Relaxed structures: NaCrS2

One point defect at a time was put into NaCrS2: Na vacancy; S vacancy; Cr vacancy. The perfect cell has 28 atoms. Its lattice was held, and the atoms relaxed.

A neutral Na vacancy in NaCrS2 (R-3m), 28-atom cell, spin-polarized, relaxed in r2SCAN:
{"group": "R-3", "cell": {"a": 9.465, "c": 19.338}, "sites": [["Cr", "3a", 0, 0, 0], ["Cr", "18f", 0.0455, 0.2368, 0.6661], ["Na", "18f", 0.0543, 0.2475, 0.1666], ["S", "6c", 0, 0, 0.2659], ["S", "18f", 0.0477, 0.2376, 0.3992], ["S", "18f", 0.0487, 0.2379, 0.933]]}

A neutral Na vacancy in NaCrS2 (R-3m), 28-atom cell, spin-polarized, relaxed in PBEsol:
{"group": "R-3", "cell": {"a": 9.36, "c": 19.231}, "sites": [["Cr", "3b", 0, 0, 0.5], ["Cr", "18f", 0.0456, 0.8085, 0.166], ["Na", "18f", 0.055, 0.8071, 0.6667], ["S", "6c", 0, 0, 0.2324], ["S", "18f", 0.0472, 0.8098, 0.8977], ["S", "18f", 0.0491, 0.8109, 0.4345]]}

A neutral Cr vacancy in NaCrS2 (R-3m), 28-atom cell, spin-polarized, relaxed in r2SCAN:
{"group": "R-3", "cell": {"a": 9.465, "c": 19.338}, "sites": [["Cr", "18f", 0.0511, 0.2447, 0.6663], ["Na", "3b", 0, 0, 0.5], ["Na", "18f", 0.0537, 0.2334, 0.1635], ["S", "6c", 0, 0, 0.269], ["S", "18f", 0.045, 0.2375, 0.4003], ["S", "18f", 0.0537, 0.258, 0.9316]]}
